Relaxed structures: In5GaAs4Sb2

In In5GaAs4Sb2, every As atom was replaced by N or P. Each began in the structure of In5GaAs4Sb2, and the atoms and the lattice relaxed within its symmetry.

In5GaAs4Sb2 (Pmm2), relaxed in PBEsol (VASP):
{"group": "Pmm2", "cell": {"a": 4.362, "b": 4.364, "c": 18.463}, "sites": [["As", "1a", 0, 0, 0.0097], ["As", "1a", 0, 0, 0.3115], ["As", "1d", 0.5, 0.5, 0.1725], ["As", "1d", 0.5, 0.5, 0.8472], ["Ga", "1b", 0, 0.5, 0.2419], ["In", "1b", 0, 0.5, 0.5795], ["In", "1b", 0, 0.5, 0.9287], ["In", "1c", 0.5, 0, 0.0909], ["In", "1c", 0.5, 0, 0.3932], ["In", "1c", 0.5, 0, 0.7659], ["Sb", "1a", 0, 0, 0.6724], ["Sb", "1d", 0.5, 0.5, 0.4865]]}

In5GaAs4Sb2 (Pmm2), relaxed in LDA (SIESTA):
{"group": "Pmm2", "cell": {"a": 4.342, "b": 4.343, "c": 18.366}, "sites": [["As", "1a", 0, 0, 0.0095], ["As", "1a", 0, 0, 0.312], ["As", "1d", 0.5, 0.5, 0.1723], ["As", "1d", 0.5, 0.5, 0.8469], ["Ga", "1b", 0, 0.5, 0.242], ["In", "1b", 0, 0.5, 0.5796], ["In", "1b", 0, 0.5, 0.9284], ["In", "1c", 0.5, 0, 0.0907], ["In", "1c", 0.5, 0, 0.3937], ["In", "1c", 0.5, 0, 0.7656], ["Sb", "1a", 0, 0, 0.6724], ["Sb", "1d", 0.5, 0.5, 0.4868]]}

In5GaN4Sb2 (Pmm2), unstable to distortion according to a learned potential, relaxed in PBEsol (VASP):
{"group": "Pmm2", "cell": {"a": 3.384, "b": 3.386, "c": 20.566}, "sites": [["Ga", "1b", 0, 0.5, 0.2063], ["In", "1b", 0, 0.5, 0.5798], ["In", "1b", 0, 0.5, 0.9645], ["In", "1c", 0.5, 0, 0.0919], ["In", "1c", 0.5, 0, 0.3216], ["In", "1c", 0.5, 0, 0.8363], ["N", "1a", 0, 0, 0.0282], ["N", "1a", 0, 0, 0.257], ["N", "1d", 0.5, 0.5, 0.1565], ["N", "1d", 0.5, 0.5, 0.9001], ["Sb", "1a", 0, 0, 0.7206], ["Sb", "1d", 0.5, 0.5, 0.4371]]}

In5GaN4Sb2 (Pmm2), unstable to distortion according to a learned potential, relaxed in LDA (SIESTA):
{"group": "Pmm2", "cell": {"a": 3.363, "b": 3.366, "c": 20.515}, "sites": [["Ga", "1b", 0, 0.5, 0.2066], ["In", "1b", 0, 0.5, 0.5795], ["In", "1b", 0, 0.5, 0.9644], ["In", "1c", 0.5, 0, 0.0922], ["In", "1c", 0.5, 0, 0.322], ["In", "1c", 0.5, 0, 0.8357], ["N", "1a", 0, 0, 0.0283], ["N", "1a", 0, 0, 0.2573], ["N", "1d", 0.5, 0.5, 0.1567], ["N", "1d", 0.5, 0.5, 0.8999], ["Sb", "1a", 0, 0, 0.7202], ["Sb", "1d", 0.5, 0.5, 0.4373]]}

In5GaP4Sb2 (Pmm2), relaxed in PBEsol (VASP):
{"group": "Pmm2", "cell": {"a": 4.254, "b": 4.256, "c": 18.056}, "sites": [["Ga", "1b", 0, 0.5, 0.2377], ["In", "1b", 0, 0.5, 0.5793], ["In", "1b", 0, 0.5, 0.9331], ["In", "1c", 0.5, 0, 0.0914], ["In", "1c", 0.5, 0, 0.3845], ["In", "1c", 0.5, 0, 0.7742], ["P", "1a", 0, 0, 0.0121], ["P", "1a", 0, 0, 0.3048], ["P", "1d", 0.5, 0.5, 0.1709], ["P", "1d", 0.5, 0.5, 0.8535], ["Sb", "1a", 0, 0, 0.6764], ["Sb", "1d", 0.5, 0.5, 0.4821]]}

In5GaP4Sb2 (Pmm2), relaxed in LDA (SIESTA):
{"group": "Pmm2", "cell": {"a": 4.24, "b": 4.24, "c": 17.969}, "sites": [["Ga", "1b", 0, 0.5, 0.2379], ["In", "1b", 0, 0.5, 0.5793], ["In", "1b", 0, 0.5, 0.9328], ["In", "1c", 0.5, 0, 0.0913], ["In", "1c", 0.5, 0, 0.3851], ["In", "1c", 0.5, 0, 0.7736], ["P", "1a", 0, 0, 0.012], ["P", "1a", 0, 0, 0.3054], ["P", "1d", 0.5, 0.5, 0.1709], ["P", "1d", 0.5, 0.5, 0.8531], ["Sb", "1a", 0, 0, 0.6762], ["Sb", "1d", 0.5, 0.5, 0.4824]]}

In5GaP4Sb2 (Pmm2), held on the lattice of In5GaAs4Sb2, relaxed in r2SCAN (VASP):
{"group": "Pmm2", "cell": {"a": 4.376, "b": 4.378, "c": 18.562}, "sites": [["Ga", "1b", 0, 0.5, 0.2378], ["In", "1b", 0, 0.5, 0.5796], ["In", "1b", 0, 0.5, 0.9327], ["In", "1c", 0.5, 0, 0.0908], ["In", "1c", 0.5, 0, 0.3857], ["In", "1c", 0.5, 0, 0.7736], ["P", "1a", 0, 0, 0.0117], ["P", "1a", 0, 0, 0.3059], ["P", "1d", 0.5, 0.5, 0.1701], ["P", "1d", 0.5, 0.5, 0.8532], ["Sb", "1a", 0, 0, 0.6763], ["Sb", "1d", 0.5, 0.5, 0.4828]]}

In5GaP4Sb2 (Pmm2), held on the lattice of In5GaAs4Sb2, relaxed in PBEsol (VASP):
{"group": "Pmm2", "cell": {"a": 4.362, "b": 4.364, "c": 18.463}, "sites": [["Ga", "1b", 0, 0.5, 0.2377], ["In", "1b", 0, 0.5, 0.5796], ["In", "1b", 0, 0.5, 0.9328], ["In", "1c", 0.5, 0, 0.0909], ["In", "1c", 0.5, 0, 0.3853], ["In", "1c", 0.5, 0, 0.7738], ["P", "1a", 0, 0, 0.0118], ["P", "1a", 0, 0, 0.3057], ["P", "1d", 0.5, 0.5, 0.1702], ["P", "1d", 0.5, 0.5, 0.8533], ["Sb", "1a", 0, 0, 0.6764], ["Sb", "1d", 0.5, 0.5, 0.4826]]}

In5GaP4Sb2 (Pmm2), held on the lattice of In5GaAs4Sb2, relaxed in LDA (SIESTA):
{"group": "Pmm2", "cell": {"a": 4.342, "b": 4.343, "c": 18.366}, "sites": [["Ga", "1b", 0, 0.5, 0.2379], ["In", "1b", 0, 0.5, 0.5796], ["In", "1b", 0, 0.5, 0.9325], ["In", "1c", 0.5, 0, 0.0908], ["In", "1c", 0.5, 0, 0.3859], ["In", "1c", 0.5, 0, 0.7733], ["P", "1a", 0, 0, 0.0115], ["P", "1a", 0, 0, 0.3063], ["P", "1d", 0.5, 0.5, 0.1702], ["P", "1d", 0.5, 0.5, 0.8528], ["Sb", "1a", 0, 0, 0.6762], ["Sb", "1d", 0.5, 0.5, 0.483]]}
